Relaxed structures: Ru4NiPdAl4

A uniaxial stress strained Ru4NiPdAl4 along [001]. Positive strain is tensile. Indices refer to the conventional cell of the ordered crystal (Amm2). On the tetragonal axes of the simpler crystal in which Pd and Ni aren't told apart, [001] is of the type <001>. The atoms and the rest of the lattice relaxed, so that the only stress is the imposed one.

Ru4NiPdAl4 (Amm2), relaxed in PBEsol:
{"group": "Amm2", "cell": {"a": 4.165, "b": 4.166, "c": 15.167}, "sites": [["Al", "2a", 0, 0, 0.8025], ["Al", "2a", 0, 0, 0.9967], ["Al", "2b", 0.5, 0, 0.3025], ["Al", "2b", 0.5, 0, 0.4969], ["Ni", "2b", 0.5, 0, 0.7039], ["Pd", "2a", 0, 0, 0.209], ["Ru", "2a", 0, 0, 0.3999], ["Ru", "2a", 0, 0, 0.5951], ["Ru", "2b", 0.5, 0, 0.0952], ["Ru", "2b", 0.5, 0, 0.8983]]}

Ru4NiPdAl4 (Amm2), -0.5% uniaxial strain along [001], relaxed in PBEsol:
{"group": "Amm2", "cell": {"a": 4.173, "b": 4.174, "c": 15.091}, "sites": [["Al", "2a", 0, 0, 0.8025], ["Al", "2a", 0, 0, 0.9967], ["Al", "2b", 0.5, 0, 0.3024], ["Al", "2b", 0.5, 0, 0.497], ["Ni", "2b", 0.5, 0, 0.7038], ["Pd", "2a", 0, 0, 0.2089], ["Ru", "2a", 0, 0, 0.3999], ["Ru", "2a", 0, 0, 0.5952], ["Ru", "2b", 0.5, 0, 0.0953], ["Ru", "2b", 0.5, 0, 0.8982]]}

Ru4NiPdAl4 (Amm2), -0.5% uniaxial strain along [001], relaxed in r2SCAN:
{"group": "Amm2", "cell": {"a": 4.192, "b": 4.194, "c": 15.073}, "sites": [["Al", "2a", 0, 0, 0.8032], ["Al", "2a", 0, 0, 0.9964], ["Al", "2b", 0.5, 0, 0.3032], ["Al", "2b", 0.5, 0, 0.4966], ["Ni", "2b", 0.5, 0, 0.7036], ["Pd", "2a", 0, 0, 0.2091], ["Ru", "2a", 0, 0, 0.4], ["Ru", "2a", 0, 0, 0.5951], ["Ru", "2b", 0.5, 0, 0.095], ["Ru", "2b", 0.5, 0, 0.8979]]}

Ru4NiPdAl4 (Amm2), -0.5% uniaxial strain along [001], relaxed in HSE06:
{"group": "Amm2", "cell": {"a": 4.199, "b": 4.198, "c": 14.908}, "sites": [["Al", "2a", 0, 0, 0.0036], ["Al", "2a", 0, 0, 0.1958], ["Al", "2b", 0.5, 0, 0.5032], ["Al", "2b", 0.5, 0, 0.6958], ["Ni", "2b", 0.5, 0, 0.2961], ["Pd", "2a", 0, 0, 0.7915], ["Ru", "2a", 0, 0, 0.4054], ["Ru", "2a", 0, 0, 0.6001], ["Ru", "2b", 0.5, 0, 0.1027], ["Ru", "2b", 0.5, 0, 0.9058]]}

Ru4NiPdAl4 (Amm2), -1% uniaxial strain along [001], relaxed in PBEsol:
{"group": "Amm2", "cell": {"a": 4.181, "b": 4.183, "c": 15.015}, "sites": [["Al", "2a", 0, 0, 0.8024], ["Al", "2a", 0, 0, 0.9968], ["Al", "2b", 0.5, 0, 0.3024], ["Al", "2b", 0.5, 0, 0.497], ["Ni", "2b", 0.5, 0, 0.7038], ["Pd", "2a", 0, 0, 0.2088], ["Ru", "2a", 0, 0, 0.4], ["Ru", "2a", 0, 0, 0.5954], ["Ru", "2b", 0.5, 0, 0.0954], ["Ru", "2b", 0.5, 0, 0.8982]]}

Ru4NiPdAl4 (Amm2), -1% uniaxial strain along [001], relaxed in r2SCAN:
{"group": "Amm2", "cell": {"a": 4.201, "b": 4.202, "c": 14.997}, "sites": [["Al", "2a", 0, 0, 0.8031], ["Al", "2a", 0, 0, 0.9965], ["Al", "2b", 0.5, 0, 0.3031], ["Al", "2b", 0.5, 0, 0.4967], ["Ni", "2b", 0.5, 0, 0.7035], ["Pd", "2a", 0, 0, 0.2089], ["Ru", "2a", 0, 0, 0.4], ["Ru", "2a", 0, 0, 0.5952], ["Ru", "2b", 0.5, 0, 0.0951], ["Ru", "2b", 0.5, 0, 0.8978]]}

Ru4NiPdAl4 (Amm2), -1% uniaxial strain along [001], relaxed in HSE06:
{"group": "Amm2", "cell": {"a": 4.206, "b": 4.205, "c": 14.833}, "sites": [["Al", "2a", 0, 0, 0.0034], ["Al", "2a", 0, 0, 0.196], ["Al", "2b", 0.5, 0, 0.503], ["Al", "2b", 0.5, 0, 0.696], ["Ni", "2b", 0.5, 0, 0.2963], ["Pd", "2a", 0, 0, 0.7915], ["Ru", "2a", 0, 0, 0.4053], ["Ru", "2a", 0, 0, 0.6001], ["Ru", "2b", 0.5, 0, 0.1028], ["Ru", "2b", 0.5, 0, 0.9057]]}

Ru4NiPdAl4 (Amm2), -1.5% uniaxial strain along [001], relaxed in PBEsol:
{"group": "Amm2", "cell": {"a": 4.19, "b": 4.191, "c": 14.939}, "sites": [["Al", "2a", 0, 0, 0.8023], ["Al", "2a", 0, 0, 0.9969], ["Al", "2b", 0.5, 0, 0.3023], ["Al", "2b", 0.5, 0, 0.4971], ["Ni", "2b", 0.5, 0, 0.7037], ["Pd", "2a", 0, 0, 0.2087], ["Ru", "2a", 0, 0, 0.4], ["Ru", "2a", 0, 0, 0.5955], ["Ru", "2b", 0.5, 0, 0.0955], ["Ru", "2b", 0.5, 0, 0.8981]]}

Ru4NiPdAl4 (Amm2), -1.5% uniaxial strain along [001], relaxed in r2SCAN:
{"group": "Amm2", "cell": {"a": 4.209, "b": 4.21, "c": 14.921}, "sites": [["Al", "2a", 0, 0, 0.803], ["Al", "2a", 0, 0, 0.9966], ["Al", "2b", 0.5, 0, 0.303], ["Al", "2b", 0.5, 0, 0.4968], ["Ni", "2b", 0.5, 0, 0.7034], ["Pd", "2a", 0, 0, 0.2088], ["Ru", "2a", 0, 0, 0.4], ["Ru", "2a", 0, 0, 0.5954], ["Ru", "2b", 0.5, 0, 0.0953], ["Ru", "2b", 0.5, 0, 0.8978]]}

Ru4NiPdAl4 (Amm2), -1.5% uniaxial strain along [001], relaxed in HSE06:
{"group": "Amm2", "cell": {"a": 4.214, "b": 4.213, "c": 14.758}, "sites": [["Al", "2a", 0, 0, 0.0032], ["Al", "2a", 0, 0, 0.1961], ["Al", "2b", 0.5, 0, 0.5028], ["Al", "2b", 0.5, 0, 0.6962], ["Ni", "2b", 0.5, 0, 0.2966], ["Pd", "2a", 0, 0, 0.7917], ["Ru", "2a", 0, 0, 0.4051], ["Ru", "2a", 0, 0, 0.6], ["Ru", "2b", 0.5, 0, 0.1028], ["Ru", "2b", 0.5, 0, 0.9055]]}

Ru4NiPdAl4 (Amm2), -1.5% uniaxial strain along [001], other dimensions held, relaxed in PBEsol:
{"group": "Amm2", "cell": {"a": 4.165, "b": 4.166, "c": 14.939}, "sites": [["Al", "2a", 0, 0, 0.8022], ["Al", "2a", 0, 0, 0.9968], ["Al", "2b", 0.5, 0, 0.3022], ["Al", "2b", 0.5, 0, 0.4971], ["Ni", "2b", 0.5, 0, 0.7039], ["Pd", "2a", 0, 0, 0.2088], ["Ru", "2a", 0, 0, 0.3999], ["Ru", "2a", 0, 0, 0.5955], ["Ru", "2b", 0.5, 0, 0.0955], ["Ru", "2b", 0.5, 0, 0.8981]]}

Ru4NiPdAl4 (Amm2), -1.5% uniaxial strain along [001], other dimensions held, relaxed in r2SCAN:
{"group": "Amm2", "cell": {"a": 4.185, "b": 4.186, "c": 14.922}, "sites": [["Al", "2a", 0, 0, 0.8029], ["Al", "2a", 0, 0, 0.9965], ["Al", "2b", 0.5, 0, 0.3029], ["Al", "2b", 0.5, 0, 0.4968], ["Ni", "2b", 0.5, 0, 0.7037], ["Pd", "2a", 0, 0, 0.2089], ["Ru", "2a", 0, 0, 0.4], ["Ru", "2a", 0, 0, 0.5954], ["Ru", "2b", 0.5, 0, 0.0953], ["Ru", "2b", 0.5, 0, 0.8978]]}

Ru4NiPdAl4 (Amm2), -1.5% uniaxial strain along [001], other dimensions held, relaxed in HSE06:
{"group": "Amm2", "cell": {"a": 4.192, "b": 4.191, "c": 14.758}, "sites": [["Al", "2a", 0, 0, 0.0034], ["Al", "2a", 0, 0, 0.1962], ["Al", "2b", 0.5, 0, 0.5029], ["Al", "2b", 0.5, 0, 0.6963], ["Ni", "2b", 0.5, 0, 0.2962], ["Pd", "2a", 0, 0, 0.7916], ["Ru", "2a", 0, 0, 0.4051], ["Ru", "2a", 0, 0, 0.6001], ["Ru", "2b", 0.5, 0, 0.1028], ["Ru", "2b", 0.5, 0, 0.9055]]}
